Relaxed structures: BaSi2

Biaxial strain was applied to BaSi2 in the (0001) plane. Positive strain is tensile. The atoms and the rest of the lattice relaxed, so that the only stress is the imposed one.

BaSi2 (P-3m1), relaxed in revPBE (GPAW):
{"group": "P-3m1", "cell": {"a": 4.107, "c": 5.405}, "sites": [["Ba", "1a", 0, 0, 0], ["Si", "2d", "1/3", "2/3", 0.436]]}

BaSi2 (P-3m1), relaxed in PW91 (SIESTA):
{"group": "P-3m1", "cell": {"a": 4.097, "c": 5.369}, "sites": [["Ba", "1a", 0, 0, 0], ["Si", "2d", "1/3", "2/3", 0.4317]]}

BaSi2 (P-3m1), -1.5% biaxial strain in the (0001) plane, relaxed in PBE (VASP):
{"group": "P-3m1", "cell": {"a": 4.009, "c": 5.399}, "sites": [["Ba", "1a", 0, 0, 0], ["Si", "2d", "1/3", "2/3", 0.4352]]}

BaSi2 (P-3m1), -1.5% biaxial strain in the (0001) plane, relaxed in revPBE (GPAW):
{"group": "P-3m1", "cell": {"a": 4.045, "c": 5.467}, "sites": [["Ba", "1a", 0, 0, 0], ["Si", "2d", "1/3", "2/3", 0.4349]]}

BaSi2 (P-3m1), -3% biaxial strain in the (0001) plane, relaxed in PBE (VASP):
{"group": "P-3m1", "cell": {"a": 3.948, "c": 5.463}, "sites": [["Ba", "1a", 0, 0, 0], ["Si", "2d", "1/3", "2/3", 0.4339]]}

BaSi2 (P-3m1), -3% biaxial strain in the (0001) plane, relaxed in revPBE (GPAW):
{"group": "P-3m1", "cell": {"a": 3.983, "c": 5.531}, "sites": [["Ba", "1a", 0, 0, 0], ["Si", "2d", "1/3", "2/3", 0.4338]]}

BaSi2 (P-3m1), -3% biaxial strain in the (0001) plane, relaxed in r2SCAN (our DFT code):
{"group": "P-3m1", "cell": {"a": 3.936, "c": 5.489}, "sites": [["Ba", "1a", 0, 0, 0], ["Si", "2d", "1/3", "2/3", 0.4341]]}

BaSi2 (P-3m1), -4.5% biaxial strain in the (0001) plane, relaxed in PBE (VASP):
{"group": "P-3m1", "cell": {"a": 3.887, "c": 5.53}, "sites": [["Ba", "1a", 0, 0, 0], ["Si", "2d", "1/3", "2/3", 0.4322]]}

BaSi2 (P-3m1), -4.5% biaxial strain in the (0001) plane, relaxed in revPBE (GPAW):
{"group": "P-3m1", "cell": {"a": 3.922, "c": 5.596}, "sites": [["Ba", "1a", 0, 0, 0], ["Si", "2d", "1/3", "2/3", 0.4325]]}

BaSi2 (P-3m1), -4.5% biaxial strain in the (0001) plane, relaxed in r2SCAN (our DFT code):
{"group": "P-3m1", "cell": {"a": 3.875, "c": 5.552}, "sites": [["Ba", "1a", 0, 0, 0], ["Si", "2d", "1/3", "2/3", 0.4327]]}

BaSi2 (P-3m1), -4.5% biaxial strain in the (0001) plane, relaxed in PW91 (SIESTA):
{"group": "P-3m1", "cell": {"a": 3.913, "c": 5.555}, "sites": [["Ba", "1a", 0, 0, 0], ["Si", "2d", "1/3", "2/3", 0.4297]]}

BaSi2 (P-3m1), -4.5% biaxial strain in the (0001) plane, other dimensions held, relaxed in PBE (VASP):
{"group": "P-3m1", "cell": {"a": 3.887, "c": 5.341}, "sites": [["Ba", "1a", 0, 0, 0], ["Si", "2d", "1/3", "2/3", 0.4356]]}

BaSi2 (P-3m1), -4.5% biaxial strain in the (0001) plane, other dimensions held, relaxed in revPBE (GPAW):
{"group": "P-3m1", "cell": {"a": 3.922, "c": 5.406}, "sites": [["Ba", "1a", 0, 0, 0], ["Si", "2d", "1/3", "2/3", 0.4356]]}

BaSi2 (P-3m1), -4.5% biaxial strain in the (0001) plane, other dimensions held, relaxed in r2SCAN (our DFT code):
{"group": "P-3m1", "cell": {"a": 3.875, "c": 5.378}, "sites": [["Ba", "1a", 0, 0, 0], ["Si", "2d", "1/3", "2/3", 0.4358]]}
